Relaxed structures: TaFe4Cd

In TaFe4Cd, a fraction x of the Fe atoms was replaced by Mn. Every composition used one cell of 12 atoms with 8 of these sites, and the atoms and the lattice relaxed.

TaFe4Cd (F-43m), spin-polarized, relaxed in PBEsol:
{"group": "F-43m", "cell": {"a": 6.744}, "sites": [["Cd", "4c", 0.25, 0.25, 0.25], ["Fe", "16e", 0.1249, 0.1249, 0.6249], ["Ta", "4a", 0, 0, 0]]}

TaMn2Fe2Cd (C2), spin-polarized, relaxed in PBEsol:
{"group": "C2", "cell": {"a": 6.726, "b": 6.799, "c": 4.72, "beta": 134.56}, "sites": [["Cd", "2b", 0, 0.2506, 0.5], ["Fe", "4c", 0.2499, 0.3763, 0.2501], ["Mn", "4c", 0, 0.6238, 0.2483], ["Ta", "2a", 0, 0.9994, 0]]}

TaMn4Cd (F-43m), spin-polarized, relaxed in PBEsol:
{"group": "F-43m", "cell": {"a": 6.749}, "sites": [["Cd", "4d", 0.25, 0.25, 0.75], ["Mn", "16e", 0.1242, 0.1242, 0.3758], ["Ta", "4a", 0, 0, 0]]}
